Relaxed structures: CuSi2N3

Films of CuSi2N3 with (110) faces were cut to different thicknesses. Each has the bulk's composition, and bare surfaces. Indices refer to the conventional cell of the ordered crystal (Cmc21). The in-plane lattice was held at the bulk's, and all atoms relaxed.

CuSi2N3 (Cmc21), relaxed in r2SCAN (VASP):
{"group": "Cmc2_1", "cell": {"a": 9.393, "b": 5.496, "c": 4.889}, "sites": [["Cu", "4a", 0, 0.4728, 0.3725], ["N", "4a", 0, 0.2331, 0.0904], ["N", "8b", 0.2175, 0.1254, 0.6893], ["Si", "8b", 0.175, 0.1512, 0.0352]]}

CuSi2N3 (Cmc21), relaxed in PBEsol (VASP):
{"group": "Cmc2_1", "cell": {"a": 9.406, "b": 5.501, "c": 4.9}, "sites": [["Cu", "4a", 0, 0.4736, 0.3727], ["N", "4a", 0, 0.2373, 0.0922], ["N", "8b", 0.2165, 0.1249, 0.6886], ["Si", "8b", 0.1751, 0.1528, 0.0349]]}

The (110) surface of CuSi2N3 (Cmc21), 4.7 Å film, relaxed in r2SCAN (VASP):
12
Lattice="5.4411 0 0 0 4.8891 0 0 0 17.4976" pbc="T T F"
Cu 2.883 0.274 7.041
N 1.404 4.008 7.282
N 3.47 2.017 7.436
Si 1.879 2.475 7.655
N 0.637 1.576 8.411
Si 0.811 4.747 8.725
Si 4.525 2.303 8.772
N 4.699 4.021 9.087
Si 3.457 0.031 9.843
N 1.866 4.461 10.061
N 3.932 1.563 10.216
Cu 2.452 2.719 10.457

The (110) surface of CuSi2N3 (Cmc21), 4.7 Å film, relaxed in PBEsol (VASP):
12
Lattice="5.4484 0 0 0 4.9003 0 0 0 17.4976" pbc="T T F"
Cu 2.906 0.266 7.133
N 1.427 4.022 7.289
N 3.498 2.011 7.401
Si 1.913 2.493 7.713
N 0.641 1.581 8.423
Si 0.813 4.76 8.733
Si 4.53 2.31 8.764
N 4.702 4.032 9.075
Si 3.43 0.042 9.784
N 1.845 4.461 10.097
N 3.916 1.572 10.209
Cu 2.437 2.716 10.365

The (110) surface of CuSi2N3 (Cmc21), 9.5 Å film, relaxed in r2SCAN (VASP):
24
Lattice="5.4411 0 0 0 4.8891 0 0 0 22.246" pbc="T T F"
Cu 2.865 0.246 7.019
N 1.377 3.962 7.18
N 3.398 1.949 7.611
Si 1.821 2.434 7.607
N 0.574 1.546 8.335
Si 0.816 4.73 8.61
Si 4.517 2.29 8.83
N 4.739 3.998 9.137
N 1.996 4.505 9.883
Si 3.658 4.753 10.299
N 4.093 1.554 10.374
Cu 1.371 3.118 10.993
Cu 1.192 0.673 11.253
Si 4.345 2.308 11.947
N 3.911 3.998 11.872
N 0.566 2.061 12.363
N 3.265 1.554 13.109
Si 3.487 4.734 13.416
Si 1.747 2.286 13.636
N 1.989 3.991 13.911
N 4.606 4.394 14.635
Si 0.742 4.878 14.639
N 1.186 1.518 15.066
Cu 5.139 2.69 15.227

The (110) surface of CuSi2N3 (Cmc21), 9.5 Å film, relaxed in PBEsol (VASP):
24
Lattice="5.4484 0 0 0 4.9003 0 0 0 22.246" pbc="T T F"
Cu 2.866 0.243 7.082
N 1.388 3.98 7.178
N 3.42 1.948 7.586
Si 1.836 2.447 7.624
N 0.579 1.558 8.347
Si 0.816 4.747 8.615
Si 4.521 2.301 8.828
N 4.733 4.017 9.126
N 1.985 4.501 9.905
Si 3.658 4.769 10.302
N 4.082 1.567 10.371
Cu 1.383 3.087 10.971
Cu 1.183 0.637 11.275
Si 4.356 2.319 11.944
N 3.933 4.017 11.875
N 0.581 2.05 12.341
N 3.282 1.567 13.12
Si 3.493 4.751 13.418
Si 1.751 2.297 13.631
N 1.988 4.008 13.899
Si 0.73 4.897 14.622
N 4.594 4.398 14.66
N 1.178 1.53 15.068
Cu 5.149 2.693 15.164

The (110) surface of CuSi2N3 (Cmc21), 14.2 Å film, relaxed in r2SCAN (VASP):
36
Lattice="5.4411 0 0 0 4.8891 0 0 0 26.9945" pbc="T T F"
Cu 2.87 0.221 7.028
N 1.377 3.948 7.189
N 3.396 1.932 7.601
Si 1.819 2.417 7.604
N 0.572 1.531 8.33
Si 0.808 4.716 8.615
Si 4.514 2.275 8.819
N 4.725 3.985 9.124
N 1.973 4.492 9.903
Si 3.645 4.74 10.285
N 4.093 1.539 10.361
Cu 1.331 3.125 11.043
Cu 1.185 0.676 11.276
Si 4.324 2.291 11.937
N 3.911 3.982 11.851
N 0.52 2.04 12.419
N 3.208 1.535 13.045
Si 3.502 4.737 13.37
Si 1.729 2.292 13.625
N 2.022 3.98 13.949
N 4.711 4.484 14.575
N 1.32 1.537 15.143
Si 0.907 4.736 15.058
Cu 4.046 3.121 15.718
Cu 3.899 0.68 15.951
N 1.137 3.984 16.634
Si 1.585 2.296 16.709
N 3.257 2.048 17.091
N 0.506 1.541 17.87
Si 0.717 4.72 18.176
Si 4.422 2.272 18.379
N 4.659 3.976 18.664
N 1.834 4.376 19.394
Si 3.412 4.861 19.39
N 3.854 1.503 19.805
Cu 2.361 2.666 19.966

The (110) surface of CuSi2N3 (Cmc21), 14.2 Å film, relaxed in PBEsol (VASP):
36
Lattice="5.4484 0 0 0 4.9003 0 0 0 26.9945" pbc="T T F"
Cu 2.872 0.222 7.087
N 1.391 3.966 7.188
N 3.421 1.932 7.573
Si 1.836 2.429 7.618
N 0.579 1.542 8.34
Si 0.809 4.732 8.622
Si 4.521 2.287 8.816
N 4.72 4.004 9.115
N 1.961 4.489 9.928
Si 3.645 4.756 10.289
N 4.085 1.55 10.356
Cu 1.342 3.104 11.035
Cu 1.177 0.65 11.294
Si 4.333 2.302 11.931
N 3.927 3.999 11.856
N 0.532 2.032 12.401
N 3.224 1.547 13.052
Si 3.502 4.752 13.376
Si 1.736 2.302 13.619
N 2.014 3.997 13.943
N 4.706 4.482 14.594
N 1.311 1.549 15.139
Si 0.904 4.752 15.064
Cu 4.061 3.1 15.701
Cu 3.895 0.654 15.96
N 1.153 4.001 16.639
Si 1.593 2.306 16.705
N 3.276 2.039 17.067
N 0.518 1.554 17.88
Si 0.717 4.737 18.179
Si 4.428 2.282 18.373
N 4.659 3.992 18.655
N 1.817 4.382 19.421
Si 3.402 4.879 19.376
N 3.847 1.516 19.806
Cu 2.366 2.672 19.907
